Crystal record: Ca2S5O (C2)

This crystal was built from CaO3 (Aea2) by replacing 83.3% of the O by S in an ordered pattern.

r2SCAN: meta-GGA DFT (our DFT code), gave the structure
HSE06: hybrid DFT (VASP), relaxed for itself
PBEsol: plane-wave DFT (our DFT code), relaxed for itself
Hartree-Fock: Hartree-Fock theory (our DFT code), relaxed for itself

Computing times, on virtual CPUs of a shared AMD EPYC server
Method | k-points | One run
r2SCAN (our DFT code) | 4×6×6 | 67 s on 1 CPU
PBEsol (our DFT code) | 4×6×6 | 39 s on 1 CPU
HSE06 (VASP) | 3×4×4 | not given
Hartree-Fock (our DFT code) | 3×4×4 | 3.3 min on 1 CPU
One run is the wall time to compute the 8-atom cell from scratch, at fixed geometry with those k-points, plus any analysis of its bands, orbitals and charges, which differs between methods. Semilocal runs correct the energies, forces and stresses of HSE06 (VASP) and Hartree-Fock (our DFT code) for a coarse k-mesh, and a single run's time leaves them out.

A machine-learned potential finds that this structure, once disturbed, distorts and gains at least 9 meV per atom. The formation energy's elemental references include the S8 molecule. Hartree-Fock is exact exchange with no correlation, and so no screening. Hartree-Fock typically makes a semiconductor's gap 5.9 eV too wide. The HSE06 k-mesh is coarse, which can put its gap about 0.05 eV off.

The crystal is monoclinic (C2). Its primitive cell in extended XYZ format, in Å:
8
Lattice="-6.9625 -0.0634 0 -0.0338 -3.754 3.3057 0.0338 3.754 3.3057" pbc="T T T"
S 0 0 2.926
S -1.05 -1.251 4.194
S -5.912 1.187 4.194
S -2.513 2.649 4.107
S -4.45 -2.712 4.107
O -3.481 -0.032 6.424
Ca 0 0 6.598
Ca -3.481 -0.032 3.37

Band gap (eV): r2SCAN gives 0.85, HSE06 gives 1.88, PBEsol gives 0.38, Hartree-Fock gives 9.04
Formation energy (eV/atom): r2SCAN gives −1.143, HSE06 gives −1.050, PBEsol gives −1.040
Volume per atom (Å³): r2SCAN gives 21.60, HSE06 gives 21.88, PBEsol gives 20.63, Hartree-Fock gives 24.48
Harmonic-mean electron mass (m_e): r2SCAN gives 0.983, HSE06 gives 0.958, PBEsol gives 0.895
Harmonic-mean hole mass (m_e): r2SCAN gives 0.74, HSE06 gives 0.79, PBEsol gives 0.62

In r2SCAN the gap is direct; the valence edge is mainly S p.

At 0 K, r2SCAN finds it unstable, with imaginary vibration at the zone centre (down to 104i cm⁻¹).